Relaxed structures: LaSn3

In LaSn3, a fraction x of the La atoms was replaced by Y. Every composition used one cell of 8 atoms with 2 of these sites, and the atoms and the lattice relaxed.

LaYSn6 (Fm-3m), relaxed in LDA (GPAW):
{"group": "Fm-3m", "cell": {"a": 9.281}, "sites": [["La", "4b", 0, 0, 0.5], ["Sn", "24d", 0, 0.25, 0.25], ["Y", "4a", 0, 0, 0]]}
